Relaxed structures: Sn3SeTe2

Films of Sn3SeTe2 with (010) faces were cut to different thicknesses. Each has the bulk's composition, and bare surfaces. Indices refer to the conventional cell of the ordered crystal (C2/m). On the cubic axes of the simpler crystal in which Se and Te aren't told apart, (010) is of the type {110}. The in-plane lattice was held at the bulk's, and all atoms relaxed.

Sn3SeTe2 (C2/m), relaxed in LDA (CP2K):
{"group": "C2/m", "cell": {"a": 7.51, "b": 13.029, "c": 7.509, "beta": 109.55}, "sites": [["Se", "4h", 0, 0.1681, 0.5], ["Sn", "4i", 0.235, 0, 0.7369], ["Sn", "8j", 0.2484, 0.172, 0.2609], ["Te", "2a", 0, 0, 0], ["Te", "2d", 0, 0.5, 0.5], ["Te", "4g", 0, 0.3385, 0]]}

The (010) surface of Sn3SeTe2 (C2/m), 6.6 Å film, relaxed in r2SCAN (VASP):
12
Lattice="7.6567 0.0017 0 -2.5666 7.2137 0 0 0 17.5054" pbc="T T F"
Te 0 0 6.585
Sn 5.159 1.763 6.579
Sn -0.069 5.452 6.579
Se 2.545 3.608 6.799
Te 3.828 0.001 8.753
Sn 1.391 1.972 8.753
Te -1.283 3.607 8.753
Sn 3.699 5.243 8.753
Se 2.545 3.608 10.707
Te 0 0 10.92
Sn 5.159 1.763 10.927
Sn -0.069 5.452 10.927

The (010) surface of Sn3SeTe2 (C2/m), 6.6 Å film, relaxed in PBEsol (GPAW):
12
Lattice="7.5428 0.0007 0 -2.5294 7.1109 0 0 0 17.5054" pbc="T T F"
Te 0 0 6.622
Sn 4.945 1.835 6.592
Sn 0.069 5.277 6.592
Se 2.507 3.556 6.825
Te 3.771 0 8.753
Sn 1.28 1.816 8.753
Te -1.265 3.555 8.753
Sn 3.733 5.296 8.753
Se 2.507 3.556 10.68
Te 0 0 10.883
Sn 4.945 1.835 10.913
Sn 0.069 5.277 10.913

The (010) surface of Sn3SeTe2 (C2/m), 6.6 Å film, relaxed in LDA (CP2K):
12
Lattice="7.507 0.0013 0 -2.5168 7.076 0 0 0 17.5054" pbc="T T F"
Te 0 0 6.629
Sn 4.905 1.838 6.594
Sn 0.086 5.239 6.594
Se 2.495 3.539 6.845
Te 3.753 0.001 8.753
Sn 1.266 1.795 8.753
Te -1.258 3.538 8.753
Sn 3.724 5.283 8.753
Se 2.495 3.539 10.661
Te 0 0 10.876
Sn 4.905 1.838 10.911
Sn 0.086 5.239 10.911

The (010) surface of Sn3SeTe2 (C2/m), 13.1 Å film, relaxed in r2SCAN (VASP):
24
Lattice="7.6565 0.0017 0 -2.5666 7.2139 0 0 0 24.0569" pbc="T T F"
Te 0 0 6.317
Sn 5.018 1.884 6.468
Se 2.545 3.608 6.533
Sn 0.072 5.331 6.468
Sn 1.288 1.831 8.284
Sn 3.802 5.385 8.284
Te 3.828 0.001 8.439
Te -1.283 3.607 8.474
Te 0 0 10.914
Se 2.545 3.608 11.086
Sn 5.006 1.781 11.164
Sn 0.084 5.434 11.164
Sn 1.367 1.827 12.893
Sn 3.723 5.388 12.893
Se 3.828 0.001 12.971
Te -1.283 3.607 13.142
Te 0 0 15.583
Te 2.545 3.608 15.618
Sn 5.086 1.778 15.773
Sn 0.004 5.438 15.773
Se 3.828 0.001 17.524
Sn 1.355 1.724 17.589
Sn 3.735 5.491 17.589
Te -1.283 3.607 17.74

The (010) surface of Sn3SeTe2 (C2/m), 13.1 Å film, relaxed in PBEsol (GPAW):
24
Lattice="7.5428 0.0007 0 -2.5294 7.1109 0 0 0 24.0569" pbc="T T F"
Te 0 0 6.485
Se 2.507 3.556 6.643
Sn 4.973 1.864 6.684
Sn 0.041 5.247 6.684
Sn 1.285 1.829 8.447
Sn 3.729 5.283 8.447
Te 3.771 0 8.647
Te -1.265 3.555 8.738
Te 0 0 10.879
Se 2.507 3.556 10.974
Sn 4.926 1.755 11.2
Sn 0.087 5.356 11.2
Sn 1.352 1.801 12.857
Sn 3.662 5.311 12.857
Se 3.771 0 13.083
Te -1.265 3.555 13.178
Te 0 0 15.319
Te 2.507 3.556 15.41
Sn 4.993 1.727 15.61
Sn 0.02 5.385 15.61
Se 3.771 0 17.413
Sn 1.305 1.692 17.373
Sn 3.708 5.42 17.373
Te -1.265 3.555 17.572

The (010) surface of Sn3SeTe2 (C2/m), 13.1 Å film, relaxed in LDA (CP2K):
24
Lattice="7.5068 0.0013 0 -2.5168 7.0762 0 0 0 24.0569" pbc="T T F"
Te 0 0 6.503
Sn 4.945 1.852 6.706
Se 2.495 3.539 6.675
Sn 0.045 5.225 6.706
Sn 1.278 1.82 8.449
Sn 3.712 5.258 8.449
Te 3.753 0.001 8.657
Te -1.258 3.538 8.737
Te 0 0 10.889
Se 2.495 3.539 10.986
Sn 4.902 1.748 11.216
Sn 0.088 5.33 11.216
Sn 1.347 1.792 12.841
Sn 3.643 5.286 12.841
Se 3.753 0.001 13.071
Te -1.258 3.538 13.168
Te 0 0 15.32
Te 2.495 3.539 15.399
Sn 4.97 1.719 15.608
Sn 0.02 5.358 15.608
Se 3.753 0.001 17.381
Sn 1.303 1.687 17.351
Sn 3.687 5.39 17.351
Te -1.258 3.538 17.554

The (010) surface of Sn3SeTe2 (C2/m), 19.7 Å film, relaxed in r2SCAN (VASP):
36
Lattice="7.6565 0.0017 0 -2.5666 7.2139 0 0 0 30.6083" pbc="T T F"
Te 0 0 6.369
Sn 5.017 1.899 6.471
Sn 0.073 5.317 6.471
Se 2.545 3.608 6.594
Sn 1.282 1.826 8.376
Sn 3.808 5.39 8.376
Te 3.828 0.001 8.458
Te -1.283 3.607 8.515
Te 0 0 10.845
Sn 4.973 1.782 11.025
Se 2.545 3.608 10.993
Sn 0.117 5.433 11.025
Se 3.828 0.001 12.985
Sn 1.35 1.817 12.953
Sn 3.739 5.399 12.953
Te -1.283 3.607 13.114
Te 0 0 15.304
Sn 5.081 1.719 15.304
Te 2.545 3.608 15.304
Sn 0.009 5.497 15.304
Te -1.283 3.607 17.494
Se 3.828 0.001 17.623
Sn 1.35 1.817 17.655
Sn 3.739 5.399 17.655
Sn 4.973 1.782 19.583
Se 2.545 3.608 19.616
Sn 0.117 5.433 19.583
Te 0 0 19.763
Te -1.283 3.607 22.093
Te 3.828 0.001 22.151
Sn 1.282 1.826 22.232
Sn 3.808 5.39 22.232
Se 2.545 3.608 24.014
Sn 5.017 1.899 24.137
Sn 0.073 5.317 24.137
Te 0 0 24.239

The (010) surface of Sn3SeTe2 (C2/m), 19.7 Å film, relaxed in PBEsol (GPAW):
36
Lattice="7.5428 0.0007 0 -2.5294 7.1109 0 0 0 30.6083" pbc="T T F"
Te 0 0 6.55
Sn 4.975 1.867 6.659
Se 2.507 3.556 6.725
Sn 0.038 5.245 6.659
Te 3.771 0 8.637
Sn 1.284 1.827 8.551
Sn 3.729 5.285 8.551
Te -1.265 3.555 8.738
Te 0 0 10.898
Se 2.507 3.556 10.981
Sn 4.91 1.77 11.089
Sn 0.104 5.341 11.089
Sn 1.331 1.783 12.994
Sn 3.682 5.329 12.994
Se 3.771 0 13.081
Te -1.265 3.555 13.173
Te 0 0 15.304
Sn 4.97 1.669 15.304
Te 2.507 3.556 15.304
Sn 0.043 5.443 15.304
Te -1.265 3.555 17.435
Se 3.771 0 17.527
Sn 1.331 1.783 17.614
Sn 3.682 5.329 17.614
Sn 4.91 1.77 19.52
Sn 0.104 5.341 19.52
Se 2.507 3.556 19.628
Te 0 0 19.71
Te -1.265 3.555 21.871
Te 3.771 0 21.971
Sn 1.284 1.827 22.058
Sn 3.729 5.285 22.058
Sn 4.975 1.867 23.949
Se 2.507 3.556 23.884
Sn 0.038 5.245 23.949
Te 0 0 24.058

The (010) surface of Sn3SeTe2 (C2/m), 19.7 Å film, relaxed in LDA (CP2K):
36
Lattice="7.5068 0.0013 0 -2.5168 7.0762 0 0 0 30.6083" pbc="T T F"
Te 0 0 6.587
Sn 4.945 1.856 6.699
Sn 0.045 5.221 6.699
Se 2.495 3.539 6.777
Sn 1.277 1.817 8.575
Sn 3.713 5.261 8.575
Te 3.753 0.001 8.669
Te -1.258 3.538 8.757
Te 0 0 10.926
Se 2.495 3.539 11.011
Sn 4.884 1.763 11.117
Sn 0.106 5.315 11.117
Sn 1.326 1.775 13.001
Sn 3.664 5.303 13.001
Se 3.753 0.001 13.089
Te -1.258 3.538 13.181
Te 0 0 15.304
Sn 4.948 1.659 15.304
Te 2.495 3.539 15.304
Sn 0.042 5.418 15.304
Te -1.258 3.538 17.428
Se 3.753 0.001 17.519
Sn 1.326 1.775 17.607
Sn 3.664 5.303 17.607
Sn 4.884 1.763 19.492
Sn 0.106 5.315 19.492
Se 2.495 3.539 19.597
Te 0 0 19.682
Te 3.753 0.001 21.94
Te -1.258 3.538 21.852
Sn 1.277 1.817 22.034
Sn 3.713 5.261 22.034
Se 2.495 3.539 23.832
Sn 4.945 1.856 23.909
Sn 0.045 5.221 23.909
Te 0 0 24.022
